Relaxed structures: KLaZr2O6

In KLaZr2O6, every K atom was replaced by Na or Rb. Each began in the structure of KLaZr2O6, and the atoms and the lattice relaxed within its symmetry.

NaLaZr2O6 (Amm2), unstable to distortion according to a learned potential, relaxed in PBE (VASP):
{"group": "Amm2", "cell": {"a": 8.351, "b": 5.811, "c": 5.914}, "sites": [["La", "2b", 0.5, 0, 0.9555], ["Na", "2a", 0, 0, 0.9408], ["O", "2a", 0, 0, 0.5269], ["O", "2b", 0.5, 0, 0.5355], ["O", "8f", 0.2782, 0.2394, 0.7742], ["Zr", "4c", 0.2452, 0, 0.5011]]}

RbLaZr2O6 (Amm2), held on the lattice of KLaZr2O6, relaxed in PBE (VASP):
{"group": "Amm2", "cell": {"a": 8.38, "b": 5.855, "c": 5.915}, "sites": [["La", "2b", 0.5, 0, 0.9559], ["O", "2a", 0, 0, 0.5073], ["O", "2b", 0.5, 0, 0.5319], ["O", "8f", 0.2827, 0.2441, 0.7651], ["Rb", "2a", 0, 0, 0.0029], ["Zr", "4c", 0.248, 0, 0.4997]]}
